Relaxed structures: ZnO

In ZnO, a fraction x of the O atoms was replaced by Se. Every composition used one cell of 12 atoms with 6 of these sites, and the atoms and the lattice relaxed.

Zn6SeO5 (P31m), relaxed in r2SCAN:
{"group": "P31m", "cell": {"a": 5.815, "c": 5.411}, "sites": [["O", "2b", "1/3", "2/3", 0.6213], ["O", "3c", 0, 0.6488, 0.1194], ["Se", "1a", 0, 0, 0.6247], ["Zn", "1a", 0, 0, 0.0764], ["Zn", "2b", "1/3", "2/3", 0.9889], ["Zn", "3c", 0, 0.6101, 0.4821]]}

Zn6SeO5 (P31m), relaxed in PBEsol:
{"group": "P31m", "cell": {"a": 5.801, "c": 5.404}, "sites": [["O", "2b", "1/3", "2/3", 0.3784], ["O", "3c", 0, 0.3508, 0.881], ["Se", "1a", 0, 0, 0.3742], ["Zn", "1a", 0, 0, 0.923], ["Zn", "2b", "1/3", "2/3", 0.0113], ["Zn", "3c", 0, 0.389, 0.5182]]}

Zn3Se2O (Cmc21), relaxed in PBEsol:
{"group": "Cmc2_1", "cell": {"a": 11.277, "b": 6.352, "c": 6.052}, "sites": [["O", "4a", 0, 0.1521, 0.119], ["Se", "8b", 0.1596, 0.3197, 0.6233], ["Zn", "4a", 0, 0.1194, 0.4474], ["Zn", "8b", 0.1432, 0.309, 0.025]]}

Zn6Se5O (P31m), relaxed in PBEsol:
{"group": "P31m", "cell": {"a": 6.663, "c": 6.295}, "sites": [["O", "1a", 0, 0, 0.1187], ["Se", "2b", "1/3", "2/3", 0.1216], ["Se", "3c", 0, 0.6836, 0.6252], ["Zn", "1a", 0, 0, 0.4345], ["Zn", "2b", "1/3", "2/3", 0.5072], ["Zn", "3c", 0, 0.7137, 0.0133]]}
